Relaxed structures: WN

The crystal structure of WN was changed from P63mc to C2/m, WC type, wurtzite or zinc blende. The composition was held, and the atoms and the lattice relaxed within each structure's symmetry.

WN (P63mc), started as P63mc, relaxed in PBEsol (VASP):
{"group": "P6_3mc", "cell": {"a": 5.681, "c": 5.732}, "sites": [["N", "2b", "1/3", "2/3", 0.7623], ["N", "6c", 0.167, 0.334, 0.2334], ["W", "2a", 0, 0, 0.4921], ["W", "6c", 0.0168, 0.5084, 0.4908]]}

WN (C2/m), relaxed in PBEsol (VASP):
{"group": "C2/m", "cell": {"a": 4.087, "b": 3.93, "c": 5.457, "beta": 101.65}, "sites": [["N", "4i", 0.2208, 0, 0.8404], ["W", "4i", 0.1939, 0.5, 0.7191]]}

WN (F-43m), unstable to distortion according to a learned potential, relaxed in PBEsol (VASP):
{"group": "F-43m", "cell": {"a": 4.628}, "sites": [["N", "4d", 0.25, 0.25, 0.75], ["W", "4a", 0, 0, 0]]}
